Trigonal Hf2Zr2C2SeS from first principles

Hf2Zr2C2SeS was modelled from HfZrCS (P-6m2) by making a 2 + 2 superlattice of S and Se (0001) planes.

How was it computed?
Structure relaxed by r2SCAN in a DFT program. Relaxed separately: the hybrid HSE06 and PBEsol.

Computing times, on virtual CPUs of a shared AMD EPYC server
Method | k-points | One run
r2SCAN | 11×11×1 | 1.7 min on 1 CPU
PBEsol | 11×11×1 | 71 s on 1 CPU
HSE06 | 10×10×1 | 2.5 min on 6 CPUs
One run is the wall time to compute the 16-atom cell from scratch, at fixed geometry with those k-points, plus any analysis of its bands, orbitals and charges, which differs between methods.

The formation energy's elemental references include diamond-cubic C and the S8 molecule. HSE06 tends to make a metal's bands too wide and its moments too large, so a GGA is often nearer to measurement. The density of states is a broadened average over interpolated bands, and can be 20% or more from the value at the Fermi level itself.

Where are the atoms?
Trigonal, P3m1 (No. 156), with a = 3.429 Å, c = 24.622 Å
C 1c (2/3, 1/3, 0.1277), 1c (2/3, 1/3, 0.6277), 1c (2/3, 1/3, 0.3775), 1c (2/3, 1/3, 0.8671)
Se 1a (0, 0, 0.9975), 1b (1/3, 2/3, 0.2525)
S 1a (0, 0, 0.5025), 1b (1/3, 2/3, 0.7475)
Zr 1b (1/3, 2/3, 0.0767), 1b (1/3, 2/3, 0.5765), 1b (1/3, 2/3, 0.4287), 1b (1/3, 2/3, 0.9181)
Hf 1a (0, 0, 0.1741), 1a (0, 0, 0.6743), 1a (0, 0, 0.3311), 1a (0, 0, 0.8205)

What does the calculation predict?
Property | Method and value
Formation energy (eV/atom) | r2SCAN gives −1.471, HSE06 gives −1.437, PBEsol gives −1.384
Volume per atom (Å³) | r2SCAN gives 15.67, HSE06 gives 15.50, PBEsol gives 15.22
Density of states within 0.4 eV of E_F (states/eV per atom) | r2SCAN gives 0.21, HSE06 gives 0.16, PBEsol gives 0.20

It has no band gap in r2SCAN, and the states at the Fermi level are mainly Zr d and Hf d. It has none in HSE06 either.

What is known of its stability?
At 0 K, the machine-learned potential PET-OMAD-S finds no imaginary vibration in a supercell of 64 atoms.